Crystal record: Ba4P2S (Fd-3m)

The starting structure is a calculated one from the Alexandria database (agm006055429).

We optimised the atoms and lattice with plane-wave r2SCAN in VASP, keeping the symmetry. For comparison we relaxed it with the hybrid HSE06 (VASP), PBEsol (VASP) and the machine-learned potential PET-OMAD-S.

Computing times, on virtual CPUs of a shared Intel Xeon server
Method | k-points | One run
r2SCAN (VASP) | 4×4×4 | not given
r2SCAN (GPAW) | 4×4×4 | 9.1 min on 6 CPUs
PBEsol (VASP) | 4×4×4 | not given
r2SCAN-L (VASP) | 4×4×4 | not given
PBE0 (VASP) | 2×2×2 | not given
HSE06 (VASP) | 2×2×2 | not given
PET-OMAD-S | n/a | under 1 s on 1 CPU
One run is the wall time to compute the 14-atom cell from scratch, at fixed geometry with those k-points, plus any analysis of its bands, orbitals and charges, which differs between methods. Semilocal runs correct the energies, forces and stresses of PBE0 (VASP) and HSE06 (VASP) for a coarse k-mesh, and a single run's time leaves them out.

The formation energy's elemental references include orthorhombic P and the S8 molecule. The HSE06 k-mesh is coarse, which can put its gap about 0.05 eV off.

The crystal is cubic, Fd-3m (No. 227, origin choice 1), with a = 13.339 Å. Its sites are P 16c (0.1250, 0.1250, 0.1250); S 8b (0, 0, 1/2); Ba 32e (0.1357, 0.1357, 0.3643). Ba has 3 P at 3.20 and 1 S at 3.13 Å.

Property | r2SCAN | HSE06 | PBEsol | PET-OMAD-S
Band gap (eV) | 1.35 | 1.80 | 1.04 | n/a
Formation energy (eV/atom) | −1.495 | −1.417 | −1.265 | −1.243
Volume per atom (Å³) | 42.38 | 42.05 | 40.56 | 40.90
Bulk modulus (GPa) | 29 | n/a | 31 | 29
Harmonic-mean electron mass (m_e) | 0.482 | n/a | 0.458 | n/a
Harmonic-mean hole mass (m_e) | n/a | n/a | 1.63 | n/a
Shear modulus (GPa) | 6 | n/a | 6 | 4
Highest TO phonon at Γ (cm⁻¹) | n/a | n/a | 238 | 234

In r2SCAN the gap is direct; the valence edge is mainly P p. PBE0 typically makes a semiconductor's gap 0.5 eV too wide. The hybrid PBE0 in the program VASP disagrees on the band gap, giving 2.46 eV. GLLB-SC in the program GPAW has no result, as it didn't converge within the allowed steps.

At 0 K, PBEsol finds no imaginary vibration at the zone centre.